Relaxed structures: HfZr2Ti2N5

Films of HfZr2Ti2N5 were cut with (001) or (010) faces. Each has the bulk's composition, and bare surfaces. Indices refer to the conventional cell of the ordered crystal (Immm). The in-plane lattice was held at the bulk's, and all atoms relaxed.

HfZr2Ti2N5 (Immm), relaxed in r2SCAN:
{"group": "Immm", "cell": {"a": 3.145, "b": 4.46, "c": 15.734}, "sites": [["Hf", "2a", 0, 0, 0], ["N", "2d", 0, 0.5, 0], ["N", "4j", 0, 0.5, 0.1948], ["N", "4j", 0, 0.5, 0.4025], ["Ti", "4i", 0, 0, 0.4009], ["Zr", "4i", 0, 0, 0.1992]]}

The (001) surface of HfZr2Ti2N5 (Immm), 15.6 Å film, relaxed in r2SCAN:
20
Lattice="4.4598 0 0 0 3.1448 0 0 0 27.0417" pbc="T T F"
Zr 2.23 1.572 6.477
N 0 1.572 6.673
Ti 0 0 7.923
N 2.23 0 8.021
N 0 1.572 9.602
Hf 2.23 1.572 9.572
N 2.23 0 11.121
Ti 0 0 11.16
N 0 1.572 12.659
Zr 2.23 1.572 12.727
Zr 0 0 14.315
N 2.23 0 14.383
N 0 1.572 15.92
Ti 2.23 1.572 15.882
N 2.23 0 17.44
Hf 0 0 17.469
N 0 1.572 19.021
Ti 2.23 1.572 19.119
N 2.23 0 20.369
Zr 0 0 20.565

The (001) surface of HfZr2Ti2N5 (Immm), 15.6 Å film, relaxed in PBEsol:
20
Lattice="4.4309 0 0 0 3.1235 0 0 0 27.0417" pbc="T T F"
Zr 2.215 1.562 6.581
N 0 1.562 6.671
Ti 0 0 7.982
N 2.215 0 8.053
N 0 1.562 9.631
Hf 2.215 1.562 9.604
N 2.215 0 11.148
Ti 0 0 11.173
N 0 1.562 12.654
Zr 2.215 1.562 12.739
Zr 0 0 14.303
N 2.215 0 14.388
N 0 1.562 15.893
Ti 2.215 1.562 15.869
Hf 0 0 17.438
N 2.215 0 17.411
N 0 1.562 18.989
Ti 2.215 1.562 19.06
N 2.215 0 20.371
Zr 0 0 20.46

The (010) surface of HfZr2Ti2N5 (Immm), 8.9 Å film, relaxed in r2SCAN:
40
Lattice="15.7344 0 0 0 3.1448 0 0 0 19.6466" pbc="T T F"
N 6.301 0 6.398
N 9.433 0 6.398
N 3.012 0 6.452
N 12.723 0 6.452
Zr 4.653 1.572 6.514
Zr 11.081 1.572 6.514
N 0 0 6.593
Hf 7.867 1.572 6.555
Ti 1.511 1.572 6.721
Ti 14.223 1.572 6.721
N 4.794 1.572 8.619
N 7.867 1.572 8.601
N 10.94 1.572 8.619
Ti 6.269 0 8.691
Ti 9.466 0 8.691
Hf 0 0 8.841
Zr 3.132 0 8.758
Zr 12.603 0 8.758
N 1.532 1.572 8.777
N 14.202 1.572 8.777
Hf 7.867 1.572 10.806
N 6.335 0 10.87
N 9.399 0 10.87
Zr 4.735 1.572 10.889
Zr 10.999 1.572 10.889
N 0 0 11.046
N 3.073 0 11.028
N 12.661 0 11.028
Ti 1.598 1.572 10.956
Ti 14.136 1.572 10.956
Ti 6.356 0 12.925
Ti 9.378 0 12.925
Hf 0 0 13.092
Zr 3.214 0 13.132
Zr 12.52 0 13.132
N 7.867 1.572 13.054
N 1.566 1.572 13.249
N 4.855 1.572 13.195
N 10.879 1.572 13.195
N 14.168 1.572 13.249

The (010) surface of HfZr2Ti2N5 (Immm), 8.9 Å film, relaxed in PBEsol:
40
Lattice="15.6203 0 0 0 3.1235 0 0 0 19.6466" pbc="T T F"
N 6.246 0 6.416
N 9.374 0 6.416
N 2.981 0 6.467
N 12.64 0 6.467
Zr 4.616 1.562 6.536
Zr 11.005 1.562 6.536
N 0 0 6.604
Hf 7.81 1.562 6.569
Ti 1.497 1.562 6.746
Ti 14.123 1.562 6.746
N 4.766 1.562 8.636
N 7.81 1.562 8.608
N 10.855 1.562 8.636
Ti 6.228 0 8.69
Ti 9.393 0 8.69
Hf 0 0 8.849
Zr 3.114 0 8.76
Zr 12.506 0 8.76
N 1.53 1.562 8.792
N 14.091 1.562 8.792
Hf 7.81 1.562 10.798
N 6.28 0 10.855
N 9.34 0 10.855
Zr 4.696 1.562 10.887
Zr 10.924 1.562 10.887
N 0 0 11.039
N 3.044 0 11.01
N 12.576 0 11.01
Ti 1.582 1.562 10.956
Ti 14.038 1.562 10.956
Ti 6.313 0 12.9
Ti 9.308 0 12.9
N 7.81 1.562 13.043
Hf 0 0 13.078
Zr 3.195 0 13.11
Zr 12.426 0 13.11
N 1.564 1.562 13.231
N 4.829 1.562 13.179
N 10.791 1.562 13.179
N 14.057 1.562 13.231
